Monoclinic LaScGeO5 from first principles

The starting structure is a calculated one from the Alexandria database (agm005063562).

Method
The geometry is from HSE06 (our DFT code, 420 eV cutoff) under symmetry constraints. Values from the machine-learned potential MACE-MPA-0+D3(BJ) and PBEsol (our DFT code) follow a separate relaxation.

Computing times, on virtual CPUs of a shared AMD EPYC server
Method | k-points | One run
HSE06 (our DFT code) | 5×5×4 | 87 s on 4 CPUs
PBEsol (our DFT code) | 5×5×4 | 55 s on 1 CPU
r2SCAN (our DFT code) | 5×5×4 | 82 s on 1 CPU
r2SCAN+rVV10 (our DFT code) | 5×5×4 | 60 s on 1 CPU
HISS+SOC (our DFT code) | 2×2×2 | 2.7 min on 2 CPUs
G0W0@r2SCAN (VASP) | 2×2×2 | not given
evGW0@PBEsol (VASP) | 2×2×2 | not given
MACE-MPA-0+D3(BJ) | n/a | under 1 s on 1 CPU
One run is the wall time to compute the 16-atom cell from scratch, at fixed geometry with those k-points, plus any analysis of its bands, orbitals and charges, which differs between methods. Semilocal runs correct the energies, forces and stresses of HISS+SOC (our DFT code) for a coarse k-mesh, and a single run's time leaves them out.

Structure
{"space_group": "C2/c (No. 15)", "abc_angstrom": [6.891, 9.279, 7.297], "angles": [90, 111.93, 90], "sites": [["O", "4e", 0, 0.0864, 0.75], ["O", "8f", 0.1096, 0.2134, 0.1162], ["O", "8f", 0.3238, 0.0609, 0.578], ["Sc", "4a", 0, 0, 0], ["Ge", "4e", 0, 0.3224, 0.25], ["La", "4e", 0, 0.6732, 0.25]]}

La has 7 O at 2.23 to 2.70 Å; Sc has 6 O at 1.99 to 2.18 Å; Ge has 4 O at 1.76 Å.

Properties
Property | Method and value
Formation energy (eV/atom) | HSE06 gives −3.007, MACE-MPA-0+D3(BJ) gives −3.113, PBEsol gives −2.938
Mean static permittivity | PBEsol gives 24.3
Mean electronic permittivity | PBEsol gives 4.22

Stability
At 0 K, PBEsol finds it unstable against strain.